Computed properties of HfW2N3 (R32)

HfW2N3 was derived from NbW2N3 (R32; itself made from WN by substitution) by replacing Nb by Hf.

Method
VASP relaxed the cell in PBEsol, with PBE PAW potentials (N, Hf_pv, W_sv), a 520 eV cutoff, Gaussian smearing of 0.1 eV. A copy was also relaxed with the machine-learned potential MACE-MPA-0.

Computing times, on virtual CPUs of a shared server
Method | k-points | One run
PBEsol (VASP) | 11×11×11 | 2.4 min on 1 CPU
rSCAN (VASP) | 11×11×11 | 2.7 min on 2 CPUs
MACE-MPA-0 | n/a | under 1 s on 1 CPU
One run is the wall time to compute the 6-atom cell from scratch, at fixed geometry with those k-points, plus any analysis of its bands, orbitals and charges, which differs between methods.

The density of states is a broadened average over interpolated bands, and can be 20% or more from the value at the Fermi level itself.

Structure
The crystal is trigonal (R32). Its primitive cell in JSON:
{"lattice_angstrom": [[2.5199, 1.4549, 2.8608], [-2.5199, 1.4549, 2.8608], [0.0, -2.9097, 2.8608]], "species": ["N", "N", "N", "Hf", "W", "W"], "fractional": [[0.0, 0.3305, 0.6695], [0.3305, 0.6695, 0.0], [0.6695, 0.0, 0.3305], [0.5, 0.5, 0.5], [0.1677, 0.1677, 0.1677], [0.8323, 0.8323, 0.8323]]}

Stability
At 0 K, MACE-MPA-0 finds no imaginary vibration in a supercell of 48 atoms.

Properties
Method | Formation energy (eV/atom) | Volume per atom (Å³) | Bulk modulus (GPa) | Density of states at E_F (states/eV per atom)
PBEsol | −0.909 | 10.49 | n/a | 0.38
MACE-MPA-0 | −0.618 | 10.51 | 331 | n/a

It has no band gap in PBEsol, and the states at the Fermi level are mainly W d.